Relaxed structures: Rb4AuBr3

In Rb4AuBr3, every Br atom was replaced by Cl or I. Each began in the structure of Rb4AuBr3, and the atoms and the lattice relaxed within its symmetry.

Rb4AuCl3 (Cmmm), relaxed in PBEsol:
{"group": "Cmmm", "cell": {"a": 9.414, "b": 13.256, "c": 4.663}, "sites": [["Au", "2c", 0, 0.5, 0.5], ["Cl", "2d", 0, 0, 0.5], ["Cl", "4e", 0.25, 0.25, 0], ["Rb", "4g", 0.2403, 0, 0], ["Rb", "4j", 0, 0.2458, 0.5]]}

Rb4AuI3 (Cmmm), relaxed in PBEsol:
{"group": "Cmmm", "cell": {"a": 10.188, "b": 14.405, "c": 5.093}, "sites": [["Au", "2c", 0, 0.5, 0.5], ["I", "2d", 0, 0, 0.5], ["I", "4e", 0.25, 0.25, 0], ["Rb", "4g", 0.2418, 0.5, 0], ["Rb", "4j", 0, 0.2545, 0.5]]}

Rb4AuCl3 (Cmmm), held on the lattice of Rb4AuBr3, relaxed in r2SCAN:
{"group": "Cmmm", "cell": {"a": 9.829, "b": 13.875, "c": 4.896}, "sites": [["Au", "2c", 0, 0.5, 0.5], ["Cl", "2d", 0, 0, 0.5], ["Cl", "4e", 0.25, 0.25, 0], ["Rb", "4g", 0.2399, 0, 0], ["Rb", "4j", 0, 0.2455, 0.5]]}

Rb4AuCl3 (Cmmm), held on the lattice of Rb4AuBr3, relaxed in PBEsol:
{"group": "Cmmm", "cell": {"a": 9.713, "b": 13.71, "c": 4.837}, "sites": [["Au", "2c", 0, 0.5, 0.5], ["Cl", "2d", 0, 0, 0.5], ["Cl", "4e", 0.25, 0.25, 0], ["Rb", "4g", 0.2399, 0, 0], ["Rb", "4j", 0, 0.2456, 0.5]]}
